Relaxed structures: Zn2Ga2S5

In Zn2Ga2S5, every Ga atom was replaced by Al, Sc or In. Each began in the structure of Zn2Ga2S5, and the atoms and the lattice relaxed within its symmetry.

Zn2Ga2S5 (P-3m1), unstable to distortion according to a learned potential, relaxed in LDA (GPAW):
{"group": "P-3m1", "cell": {"a": 3.508, "c": 14.073}, "sites": [["Ga", "2c", 0, 0, 0.3212], ["S", "1a", 0, 0, 0], ["S", "2d", "1/3", "2/3", 0.2024], ["S", "2d", "1/3", "2/3", 0.5967], ["Zn", "2d", "1/3", "2/3", 0.8982]]}

Zn2Ga2S5 (P-3m1), unstable to distortion according to a learned potential, relaxed in vdW-DF-C09 (SIESTA):
{"group": "P-3m1", "cell": {"a": 3.554, "c": 14.285}, "sites": [["Ga", "2c", 0, 0, 0.3222], ["S", "1a", 0, 0, 0], ["S", "2d", "1/3", "2/3", 0.2025], ["S", "2d", "1/3", "2/3", 0.5963], ["Zn", "2d", "1/3", "2/3", 0.8978]]}

Zn2Al2S5 (P-3m1), unstable to distortion according to a learned potential, relaxed in PBE+D3(BJ) (VASP):
{"group": "P-3m1", "cell": {"a": 3.5, "c": 14.438}, "sites": [["Al", "2c", 0, 0, 0.3184], ["S", "1a", 0, 0, 0], ["S", "2d", "1/3", "2/3", 0.2047], ["S", "2d", "1/3", "2/3", 0.6046], ["Zn", "2d", "1/3", "2/3", 0.8983]]}

Zn2Al2S5 (P-3m1), unstable to distortion according to a learned potential, relaxed in LDA (GPAW):
{"group": "P-3m1", "cell": {"a": 3.471, "c": 14.287}, "sites": [["Al", "2c", 0, 0, 0.3172], ["S", "1a", 0, 0, 0], ["S", "2d", "1/3", "2/3", 0.2023], ["S", "2d", "1/3", "2/3", 0.6049], ["Zn", "2d", "1/3", "2/3", 0.8992]]}

Zn2Al2S5 (P-3m1), unstable to distortion according to a learned potential, relaxed in vdW-DF-C09 (SIESTA):
{"group": "P-3m1", "cell": {"a": 3.519, "c": 14.385}, "sites": [["Al", "2c", 0, 0, 0.3196], ["S", "1a", 0, 0, 0], ["S", "2d", "1/3", "2/3", 0.2039], ["S", "2d", "1/3", "2/3", 0.6016], ["Zn", "2d", "1/3", "2/3", 0.898]]}

Zn2Sc2S5 (P-3m1), unstable to distortion according to a learned potential, relaxed in LDA (GPAW):
{"group": "P-3m1", "cell": {"a": 3.583, "c": 14.361}, "sites": [["S", "1a", 0, 0, 0], ["S", "2d", "1/3", "2/3", 0.1948], ["S", "2d", "1/3", "2/3", 0.5994], ["Sc", "2c", 0, 0, 0.3131], ["Zn", "2d", "1/3", "2/3", 0.9012]]}

Zn2Sc2S5 (P-3m1), unstable to distortion according to a learned potential, relaxed in vdW-DF-C09 (SIESTA):
{"group": "P-3m1", "cell": {"a": 3.63, "c": 14.484}, "sites": [["S", "1a", 0, 0, 0], ["S", "2d", "1/3", "2/3", 0.1959], ["S", "2d", "1/3", "2/3", 0.5986], ["Sc", "2c", 0, 0, 0.3141], ["Zn", "2d", "1/3", "2/3", 0.9003]]}

Zn2In2S5 (P-3m1), unstable to distortion according to a learned potential, relaxed in PBE+D3(BJ) (VASP):
{"group": "P-3m1", "cell": {"a": 3.703, "c": 14.663}, "sites": [["In", "2c", 0, 0, 0.3158], ["S", "1a", 0, 0, 0], ["S", "2d", "1/3", "2/3", 0.1914], ["S", "2d", "1/3", "2/3", 0.5963], ["Zn", "2d", "1/3", "2/3", 0.9031]]}

Zn2In2S5 (P-3m1), unstable to distortion according to a learned potential, relaxed in LDA (GPAW):
{"group": "P-3m1", "cell": {"a": 3.649, "c": 14.421}, "sites": [["In", "2c", 0, 0, 0.316], ["S", "1a", 0, 0, 0], ["S", "2d", "1/3", "2/3", 0.191], ["S", "2d", "1/3", "2/3", 0.5951], ["Zn", "2d", "1/3", "2/3", 0.903]]}

Zn2In2S5 (P-3m1), unstable to distortion according to a learned potential, relaxed in vdW-DF-C09 (SIESTA):
{"group": "P-3m1", "cell": {"a": 3.706, "c": 14.566}, "sites": [["In", "2c", 0, 0, 0.3176], ["S", "1a", 0, 0, 0], ["S", "2d", "1/3", "2/3", 0.1913], ["S", "2d", "1/3", "2/3", 0.592], ["Zn", "2d", "1/3", "2/3", 0.9022]]}

Zn2In2S5 (P-3m1), held on the lattice of Zn2Ga2S5, relaxed in PBE+D3(BJ) (VASP):
{"group": "P-3m1", "cell": {"a": 3.543, "c": 14.395}, "sites": [["In", "2c", 0, 0, 0.3204], ["S", "1a", 0, 0, 0], ["S", "2d", "1/3", "2/3", 0.1954], ["S", "2d", "1/3", "2/3", 0.5847], ["Zn", "2d", "1/3", "2/3", 0.9015]]}

Zn2In2S5 (P-3m1), held on the lattice of Zn2Ga2S5, relaxed in LDA (GPAW):
{"group": "P-3m1", "cell": {"a": 3.508, "c": 14.073}, "sites": [["In", "2c", 0, 0, 0.3211], ["S", "1a", 0, 0, 0], ["S", "2d", "1/3", "2/3", 0.1955], ["S", "2d", "1/3", "2/3", 0.5827], ["Zn", "2d", "1/3", "2/3", 0.9014]]}

Zn2In2S5 (P-3m1), held on the lattice of Zn2Ga2S5, relaxed in vdW-DF-C09 (SIESTA):
{"group": "P-3m1", "cell": {"a": 3.554, "c": 14.286}, "sites": [["In", "2c", 0, 0, 0.3213], ["S", "1a", 0, 0, 0], ["S", "2d", "1/3", "2/3", 0.195], ["S", "2d", "1/3", "2/3", 0.5817], ["Zn", "2d", "1/3", "2/3", 0.9011]]}
